Relaxed structures: MgCd2STe2

In MgCd2STe2, one Te atom in 12 (next to 2 Cd and 2 Mg) was replaced by Se, Sb or I. All runs used one cell of 36 atoms, in which the atoms and the lattice relaxed.

MgCd2STe2 (Cm), relaxed in r2SCAN+D4:
{"group": "Cm", "cell": {"a": 14.663, "b": 4.44, "c": 6.22, "beta": 114.88}, "sites": [["Cd", "2a", 0.3315, 0, 0.3643], ["Cd", "2a", 0.487, 0.5, 0.9704], ["Mg", "2a", 0.1824, 0.5, 0.6633], ["S", "2a", 0.3301, 0.5, 0.5803], ["Te", "2a", 0.0003, 0.5, 0.2585], ["Te", "2a", 0.1686, 0, 0.9133]]}

Se substituting for Te (next to 2 Cd and 2 Mg) in MgCd2STe2 (Cm), 1 in 12, relaxed in r2SCAN:
36
Lattice="-7.3531 6.6595 -0.0108 -7.3531 -6.6595 -0.0108 -5.331 0 11.2425" pbc="T T T"
Cd -7.534 -2.234 0.002
Cd -0.201 0 0.01
Cd -7.534 2.234 0.002
S -10.058 -2.206 0.389
S -2.716 0 0.44
S -10.058 2.206 0.389
Cd -3.271 -2.235 1.665
Cd -10.609 0 1.662
Cd -3.271 2.235 1.665
Te -6 -2.224 2.38
Te -13.351 0 2.363
Te -6 2.224 2.38
Mg -13.914 -2.217 3.929
Mg -13.914 2.217 3.929
Mg -6.511 0 3.955
Te -9.348 -4.442 4.191
Te -9.313 0 4.169
Te -9.348 4.442 4.191
Cd -10.249 -2.202 5.648
Cd -10.249 2.202 5.648
Cd -2.79 0 5.753
S -12.77 -2.2 6.075
S -5.332 0 6.087
S -12.77 2.2 6.075
Cd -5.948 -2.215 7.306
Cd -13.416 0 7.315
Cd -5.948 2.215 7.306
Te -8.677 -2.25 8.008
Se -16.018 0 8.002
Te -8.677 2.25 8.008
Mg -16.511 -2.087 9.456
Mg -9.223 0 9.549
Mg -16.511 2.087 9.456
Te -11.952 -4.454 9.769
Te -12.022 0 9.763
Te -11.952 4.454 9.769

Se substituting for Te (next to 2 Cd and 2 Mg) in MgCd2STe2 (Cm), 1 in 12, relaxed in PBEsol:
36
Lattice="-7.2911 6.5994 -0.0165 -7.2911 -6.5994 -0.0165 -5.2771 0 11.1661" pbc="T T T"
Cd -7.477 -2.212 -0.008
Cd -0.202 0 0.003
Cd -7.477 2.212 -0.008
S -9.97 -2.189 0.396
S -9.97 2.189 0.396
S -2.684 0 0.455
Cd -10.518 0 1.644
Cd -3.243 -2.214 1.656
Cd -3.243 2.214 1.656
Te -5.951 -2.201 2.342
Te -13.238 0 2.318
Te -5.951 2.201 2.342
Mg -13.786 -2.198 3.898
Mg -6.445 0 3.935
Mg -13.786 2.198 3.898
Te -9.239 0 4.13
Te -9.275 -4.399 4.152
Te -9.275 4.399 4.152
Cd -10.162 -2.18 5.596
Cd -10.162 2.18 5.596
Cd -2.762 0 5.702
S -12.65 -2.182 6.045
S -12.65 2.182 6.045
S -5.272 0 6.067
Cd -5.892 -2.194 7.26
Cd -13.293 0 7.258
Cd -5.892 2.194 7.26
Te -8.602 -2.228 7.931
Se -15.874 0 7.91
Te -8.602 2.228 7.931
Mg -16.357 -2.068 9.384
Mg -16.357 2.068 9.384
Mg -9.132 0 9.489
Te -11.851 -4.412 9.698
Te -11.922 0 9.69
Te -11.851 4.412 9.698

Se substituting for Te (next to 2 Cd and 2 Mg) in MgCd2STe2 (Cm), 1 in 12, relaxed in r2SCAN+D4:
36
Lattice="-7.3237 6.6334 -0.0125 -7.3237 -6.6334 -0.0125 -5.307 0 11.1937" pbc="T T T"
Cd -7.504 -2.225 0
Cd -0.201 0 0.01
Cd -7.504 2.225 0
S -10.019 -2.198 0.386
S -2.706 0 0.439
S -10.019 2.198 0.386
Cd -3.256 -2.227 1.656
Cd -10.566 0 1.652
Cd -3.256 2.227 1.656
Te -5.976 -2.215 2.369
Te -13.298 0 2.35
Te -5.976 2.215 2.369
Mg -13.859 -2.208 3.909
Mg -6.483 0 3.937
Mg -13.859 2.208 3.909
Te -9.273 0 4.148
Te -9.309 -4.424 4.17
Te -9.309 4.424 4.17
Cd -10.208 -2.192 5.623
Cd -10.208 2.192 5.623
Cd -2.776 0 5.729
S -12.72 -2.191 6.048
S -12.72 2.191 6.048
S -5.309 0 6.062
Cd -5.923 -2.206 7.272
Cd -13.362 0 7.279
Cd -5.923 2.206 7.272
Te -8.641 -2.241 7.974
Se -15.953 0 7.964
Te -8.641 2.241 7.974
Mg -16.442 -2.078 9.412
Mg -16.442 2.078 9.412
Mg -9.185 0 9.507
Te -11.899 -4.437 9.723
Te -11.971 0 9.717
Te -11.899 4.437 9.723

Sb substituting for Te (next to 2 Cd and 2 Mg) in MgCd2STe2 (Cm), 1 in 12, relaxed in r2SCAN:
36
Lattice="-7.4114 6.5625 0.0201 -7.4114 -6.5625 0.0201 -5.4212 0 11.4753" pbc="T T T"
Cd -7.612 -2.15 0.038
Cd -0.205 0 0.032
Cd -7.612 2.15 0.038
S -2.728 0 0.436
S -10.123 -2.182 0.521
S -10.123 2.182 0.521
Cd -3.308 -2.175 1.741
Cd -3.308 2.175 1.741
Cd -10.717 0 1.803
Te -6.056 -2.188 2.412
Te -13.468 0 2.447
Te -6.056 2.188 2.412
Mg -6.612 0 4.021
Mg -14.018 -2.192 4.062
Mg -14.018 2.192 4.062
Te -9.41 -4.406 4.255
Te -9.406 0 4.307
Te -9.41 4.406 4.255
Cd -10.312 -2.226 5.781
Cd -10.312 2.226 5.781
Cd -2.914 0 5.857
S -12.822 -2.202 6.187
S -5.474 0 6.167
S -12.822 2.202 6.187
Cd -6.012 -2.191 7.444
Cd -13.531 0 7.45
Cd -6.012 2.191 7.444
Te -8.763 -2.255 8.172
Sb -16.189 0 8.153
Te -8.763 2.255 8.172
Mg -9.319 0 9.772
Mg -16.768 -2.13 9.899
Mg -16.768 2.13 9.899
Te -12.15 -4.366 10.001
Te -12.104 0 9.951
Te -12.15 4.366 10.001

Sb substituting for Te (next to 2 Cd and 2 Mg) in MgCd2STe2 (Cm), 1 in 12, relaxed in PBEsol:
36
Lattice="-7.3536 6.4915 0.0124 -7.3536 -6.4915 0.0124 -5.3672 0 11.3989" pbc="T T T"
Cd -7.554 -2.127 0.024
Cd -0.206 0 0.02
Cd -7.554 2.127 0.024
S -2.698 0 0.445
S -10.031 -2.158 0.531
S -10.031 2.158 0.531
Cd -3.28 -2.15 1.731
Cd -3.28 2.15 1.731
Cd -10.634 0 1.789
Te -6.006 -2.168 2.37
Te -13.364 0 2.394
Te -6.006 2.168 2.37
Mg -13.899 -2.166 4.032
Mg -6.553 0 3.99
Mg -13.899 2.166 4.032
Te -9.341 -4.366 4.217
Te -9.341 4.366 4.217
Te -9.337 0 4.27
Cd -10.226 -2.205 5.73
Cd -10.226 2.205 5.73
Cd -2.904 0 5.812
S -5.425 0 6.14
S -12.706 -2.175 6.156
S -12.706 2.175 6.156
Cd -5.964 -2.169 7.398
Cd -13.411 0 7.394
Cd -5.964 2.169 7.398
Te -8.69 -2.241 8.094
Sb -16.057 0 8.064
Te -8.69 2.241 8.094
Mg -9.229 0 9.703
Mg -16.618 -2.094 9.833
Mg -16.618 2.094 9.833
Te -12.051 -4.318 9.918
Te -12.007 0 9.87
Te -12.051 4.318 9.918

Sb substituting for Te (next to 2 Cd and 2 Mg) in MgCd2STe2 (Cm), 1 in 12, relaxed in r2SCAN+D4:
36
Lattice="-7.3834 6.5321 0.0195 -7.3834 -6.5321 0.0195 -5.3999 0 11.4317" pbc="T T T"
Cd -7.584 -2.139 0.035
Cd -0.204 0 0.034
Cd -7.584 2.139 0.035
S -2.719 0 0.433
S -10.085 -2.172 0.521
S -10.085 2.172 0.521
Cd -3.295 -2.164 1.734
Cd -3.295 2.164 1.734
Cd -10.676 0 1.798
Te -6.034 -2.179 2.401
Te -13.417 0 2.437
Te -6.034 2.179 2.401
Mg -13.966 -2.182 4.047
Mg -6.588 0 4.002
Mg -13.966 2.182 4.047
Te -9.373 -4.387 4.237
Te -9.373 4.387 4.237
Te -9.368 0 4.291
Cd -10.272 -2.216 5.761
Cd -2.907 0 5.837
Cd -10.272 2.216 5.761
S -5.456 0 6.142
S -12.773 -2.19 6.163
S -12.773 2.19 6.163
Cd -5.989 -2.182 7.414
Cd -13.48 0 7.422
Cd -5.989 2.182 7.414
Te -8.729 -2.248 8.142
Sb -16.129 0 8.124
Te -8.729 2.248 8.142
Mg -9.28 0 9.731
Mg -16.704 -2.119 9.863
Te -12.053 0 9.908
Mg -16.704 2.119 9.863
Te -12.102 -4.346 9.959
Te -12.102 4.346 9.959

I substituting for Te (next to 2 Cd and 2 Mg) in MgCd2STe2 (Cm), 1 in 12, relaxed in r2SCAN:
36
Lattice="-7.3908 6.7617 0.009 -7.3908 -6.7617 0.009 -5.3888 0 11.321" pbc="T T T"
Cd -7.577 -2.277 0.042
Cd -0.214 0 0.049
Cd -7.577 2.277 0.042
S -10.105 -2.24 0.48
S -2.733 0 0.474
S -10.105 2.24 0.48
Cd -3.292 -2.26 1.662
Cd -10.677 0 1.7
Cd -3.292 2.26 1.662
Te -6.036 -2.245 2.431
Te -13.424 0 2.433
Te -6.036 2.245 2.431
Mg -13.947 -2.253 3.97
Mg -6.632 0 3.977
Mg -13.947 2.253 3.97
Te -9.362 -4.476 4.207
Te -9.415 0 4.243
Te -9.362 4.476 4.207
Cd -3.047 0 5.357
Cd -10.281 -2.262 5.705
Cd -10.281 2.262 5.705
S -12.81 -2.29 6.126
S -5.443 0 6.118
S -12.81 2.29 6.126
Cd -5.996 -2.244 7.325
Cd -13.046 0 7.258
Cd -5.996 2.244 7.325
Te -8.746 -2.261 8.105
I -16.144 0 8.108
Te -8.746 2.261 8.105
Mg -16.729 -2.334 9.728
Mg -9.3 0 9.662
Mg -16.729 2.334 9.728
Te -12.109 -4.528 9.881
Te -12.108 0 9.911
Te -12.109 4.528 9.881

I substituting for Te (next to 2 Cd and 2 Mg) in MgCd2STe2 (Cm), 1 in 12, relaxed in PBEsol:
36
Lattice="-7.3074 6.71 -0.0107 -7.3074 -6.71 -0.0107 -5.298 0 11.2323" pbc="T T T"
Cd -7.487 -2.263 0.019
Cd -0.213 0 0.041
Cd -7.487 2.263 0.019
S -9.982 -2.224 0.469
S -2.699 0 0.478
S -9.982 2.224 0.469
Cd -3.246 -2.241 1.638
Cd -3.246 2.241 1.638
Cd -10.548 0 1.654
Te -5.967 -2.227 2.385
Te -13.275 0 2.361
Te -5.967 2.227 2.385
Mg -13.777 -2.234 3.91
Mg -6.54 0 3.945
Mg -13.777 2.234 3.91
Te -9.266 -4.439 4.15
Te -9.318 0 4.187
Te -9.266 4.439 4.15
Cd -2.978 0 5.339
Cd -10.154 -2.242 5.634
Cd -10.154 2.242 5.634
S -12.653 -2.268 6.071
S -5.357 0 6.087
S -12.653 2.268 6.071
Cd -12.888 0 7.193
Cd -5.9 -2.228 7.268
Cd -5.9 2.228 7.268
Te -8.627 -2.243 8.003
I -15.934 0 7.975
Te -8.627 2.243 8.003
Mg -16.498 -2.315 9.622
Mg -9.161 0 9.574
Mg -16.498 2.315 9.622
Te -11.956 -4.495 9.78
Te -11.959 0 9.817
Te -11.956 4.495 9.78

I substituting for Te (next to 2 Cd and 2 Mg) in MgCd2STe2 (Cm), 1 in 12, relaxed in r2SCAN+D4:
36
Lattice="-7.3585 6.7424 0.0076 -7.3585 -6.7424 0.0076 -5.3632 0 11.2608" pbc="T T T"
Cd -7.543 -2.272 0.037
Cd -7.543 2.272 0.037
Cd -0.216 0 0.05
S -10.061 -2.232 0.477
S -2.725 0 0.476
S -10.061 2.232 0.477
Cd -3.278 -2.255 1.649
Cd -3.278 2.255 1.649
Cd -10.629 0 1.687
Te -6.01 -2.238 2.419
Te -13.366 0 2.422
Te -6.01 2.238 2.419
Mg -13.885 -2.248 3.945
Mg -13.885 2.248 3.945
Mg -6.602 0 3.956
Te -9.316 -4.462 4.183
Te -9.372 0 4.222
Te -9.316 4.462 4.183
Cd -3.025 0 5.331
Cd -10.236 -2.256 5.675
Cd -10.236 2.256 5.675
S -12.756 -2.288 6.095
S -5.415 0 6.089
S -12.756 2.288 6.095
Cd -12.991 0 7.209
Cd -5.971 -2.235 7.284
Cd -5.971 2.235 7.284
Te -8.707 -2.254 8.066
I -16.068 0 8.055
Te -8.707 2.254 8.066
Mg -9.261 0 9.612
Mg -16.652 -2.322 9.671
Mg -16.652 2.322 9.671
Te -12.052 -4.518 9.826
Te -12.052 4.518 9.826
Te -12.055 0 9.853
